Relaxed structures: Sr

In pure Sr, every Sr atom was replaced by Mg, In or La. Each began in the structure of Sr, and the atoms and the lattice relaxed within its symmetry.

Sr (Im-3m), relaxed in PBEsol+D3(BJ) (GPAW):
{"group": "Im-3m", "cell": {"a": 4.584}, "sites": [["Sr", "2a", 0, 0, 0]]}

Sr (Im-3m), relaxed in vdW-DF2 (SIESTA):
{"group": "Im-3m", "cell": {"a": 4.673}, "sites": [["Sr", "2a", 0, 0, 0]]}

Mg (Im-3m), unstable to distortion according to a learned potential, relaxed in PBEsol (VASP):
{"group": "Im-3m", "cell": {"a": 3.551}, "sites": [["Mg", "2a", 0, 0, 0]]}

Mg (Im-3m), unstable to distortion according to a learned potential, relaxed in PBEsol+D3(BJ) (GPAW):
{"group": "Im-3m", "cell": {"a": 3.486}, "sites": [["Mg", "2a", 0, 0, 0]]}

Mg (Im-3m), unstable to distortion according to a learned potential, relaxed in vdW-DF2 (SIESTA):
{"group": "Im-3m", "cell": {"a": 3.565}, "sites": [["Mg", "2a", 0, 0, 0]]}

In (Im-3m), relaxed in PBEsol+D3(BJ) (GPAW):
{"group": "Im-3m", "cell": {"a": 3.651}, "sites": [["In", "2a", 0, 0, 0]]}

In (Im-3m), relaxed in vdW-DF2 (SIESTA):
{"group": "Im-3m", "cell": {"a": 4.091}, "sites": [["In", "2a", 0, 0, 0]]}

La (Im-3m), unstable to distortion according to a learned potential, relaxed in PBEsol+D3(BJ) (GPAW):
{"group": "Im-3m", "cell": {"a": 3.988}, "sites": [["La", "2a", 0, 0, 0]]}

La (Im-3m), unstable to distortion according to a learned potential, relaxed in r2SCAN+rVV10 (VASP):
{"group": "Im-3m", "cell": {"a": 4.223}, "sites": [["La", "2a", 0, 0, 0]]}
